Relaxed structures: Ti3WGeSi7

One point defect at a time was put into Ti3WGeSi7: Si vacancy (site 5 of 7); Ge-on-Si antisite (site 7 of 7). The perfect cell has 36 atoms. Its lattice was held, and the atoms relaxed.

A neutral Si vacancy (site 5 of 7) in Ti3WGeSi7 (P2), 36-atom cell, relaxed in r2SCAN:
35
Lattice="0 -8.2611 0 7.1371 0 4.2607 -7.1419 0 4.2688" pbc="T T T"
Ge 0.005 -1.356 0.005
Si 1.189 -7.432 2.132
Ti -1.21 -6.191 2.127
Si 1.189 -4.885 2.132
Si -1.214 -3.457 2.103
Ti 1.189 -2.106 2.132
Si -1.181 -0.78 2.138
Si 3.558 -0.78 2.126
Si 3.591 -3.457 2.16
Si 7.027 -6.832 4.244
W -4.763 -8.216 4.262
W -0.002 -8.216 4.27
Si -2.382 -6.863 4.266
Si 2.488 -6.832 4.28
Si -4.748 -5.466 4.255
Si -0.017 -5.466 4.277
Ti -7.107 -4.122 4.267
Ti -2.382 -4.135 4.266
Ti 2.343 -4.122 4.265
Si 4.757 -2.925 4.262
Si -4.749 -2.831 4.268
Si -0.015 -2.831 4.264
Ge -2.382 -1.359 4.266
Ge 2.372 -1.356 4.258
W 4.757 -0.069 4.262
Si -1.23 -7.42 6.429
Si 3.602 -7.42 6.364
Ti -3.555 -6.191 6.405
Ti 1.186 -6.217 6.396
Si -1.208 -4.864 6.415
Si 3.58 -4.864 6.377
Si 1.186 -3.399 6.396
Ti -1.194 -2.076 6.409
Ti 3.567 -2.076 6.384
Si 1.186 -0.75 6.396

A neutral Si vacancy (site 5 of 7) in Ti3WGeSi7 (P2), 36-atom cell, relaxed in PBEsol:
35
Lattice="0 -8.2068 0 7.1166 0 4.2535 -7.1213 0 4.2614" pbc="T T T"
Ge 0.002 -1.358 0.004
Si 1.185 -7.395 2.128
Ti -1.207 -6.152 2.124
Si 1.185 -4.839 2.128
Si -1.202 -3.438 2.106
Ti 1.185 -2.084 2.128
Si -1.178 -0.761 2.133
Si 3.549 -0.761 2.123
Si 3.573 -3.438 2.15
Si 7.001 -6.772 4.235
Si -4.734 -5.435 4.246
W -4.749 -8.165 4.255
W -0.002 -8.165 4.262
Si -2.375 -6.81 4.259
Si 2.486 -6.772 4.275
Si -0.016 -5.435 4.271
Ti -7.085 -4.093 4.262
Ti -2.375 -4.11 4.259
Ti 2.335 -4.093 4.256
Si 4.744 -2.924 4.255
Si -4.738 -2.8 4.259
Si -0.013 -2.8 4.259
Ge -2.375 -1.363 4.259
Ge 2.369 -1.358 4.252
W 4.744 -0.065 4.255
Si -1.224 -7.39 6.413
Si 3.59 -7.39 6.358
Ti -3.544 -6.152 6.394
Ti 1.183 -6.175 6.386
Si -1.214 -4.826 6.42
Si 3.58 -4.826 6.351
Si 1.183 -3.395 6.386
Ti -1.192 -2.06 6.4
Ti 3.558 -2.06 6.371
Si 1.183 -0.732 6.386

A neutral Ge-on-Si antisite (site 7 of 7) in Ti3WGeSi7 (P2), 36-atom cell, relaxed in r2SCAN:
36
Lattice="0 -8.2611 0 7.1371 0 4.2607 -7.1419 0 4.2688" pbc="T T T"
Ti -0.001 -4.143 0.001
Ge 1.189 -7.457 2.132
Si -3.562 -7.443 2.139
Ti -1.201 -6.187 2.132
Si -3.572 -4.87 2.136
Si 1.189 -4.832 2.132
Si -1.193 -3.396 2.134
Ti -3.572 -2.08 2.135
Ti 1.189 -2.084 2.132
Si -1.205 -0.792 2.137
W -4.748 -8.243 4.244
W -0.016 -8.243 4.289
W 4.757 -8.231 4.262
Si -2.382 -6.892 4.266
Si 2.406 -6.881 4.292
Si -4.761 -5.464 4.266
Si -0.004 -5.464 4.266
Si 4.757 -5.453 4.262
Ti -2.382 -4.143 4.266
Ti 2.379 -4.143 4.263
Si -4.762 -2.846 4.267
Si -0.002 -2.846 4.265
Si 4.757 -2.84 4.262
Ge -7.14 -1.365 4.268
Ge -2.382 -1.368 4.266
Ge 2.376 -1.365 4.264
Si -1.203 -7.443 6.393
Ti -3.563 -6.187 6.4
Ti 1.186 -6.199 6.396
Si -1.192 -4.87 6.396
Si -3.571 -3.396 6.399
Si 1.186 -3.398 6.396
Ti -1.192 -2.08 6.397
Si -3.56 -0.792 6.395
Si 1.186 -0.778 6.396
Si -0.034 -6.881 8.5

A neutral Ge-on-Si antisite (site 7 of 7) in Ti3WGeSi7 (P2), 36-atom cell, relaxed in PBEsol:
36
Lattice="0 -8.2068 0 7.1166 0 4.2535 -7.1213 0 4.2614" pbc="T T T"
Ti -0.001 -4.116 0.001
Si -3.552 -7.408 2.135
Ge 1.185 -7.419 2.128
Ti -1.197 -6.148 2.128
Si -3.562 -4.824 2.133
Si 1.185 -4.79 2.128
Si -1.19 -3.387 2.13
Ti -3.562 -2.063 2.131
Ti 1.185 -2.067 2.128
Si -1.201 -0.775 2.133
W -4.735 -8.191 4.238
W -0.016 -8.191 4.28
W 4.744 -8.179 4.255
Si -2.375 -6.838 4.259
Si 2.397 -6.828 4.284
Si -4.748 -5.434 4.26
Si -0.003 -5.434 4.258
Si 4.744 -5.422 4.255
Ti -2.375 -4.117 4.259
Ti 2.372 -4.116 4.256
Si -4.748 -2.815 4.26
Si -0.002 -2.815 4.258
Si 4.744 -2.809 4.255
Ge -7.119 -1.366 4.261
Ge -2.375 -1.37 4.259
Ge 2.369 -1.366 4.257
Si -1.199 -7.408 6.382
Ti 1.183 -6.159 6.386
Ti -3.553 -6.148 6.39
Si -1.188 -4.824 6.385
Si -3.56 -3.387 6.388
Si 1.183 -3.389 6.386
Ti -1.189 -2.063 6.386
Si -3.55 -0.775 6.384
Si 1.183 -0.762 6.386
Si -0.031 -6.828 8.487
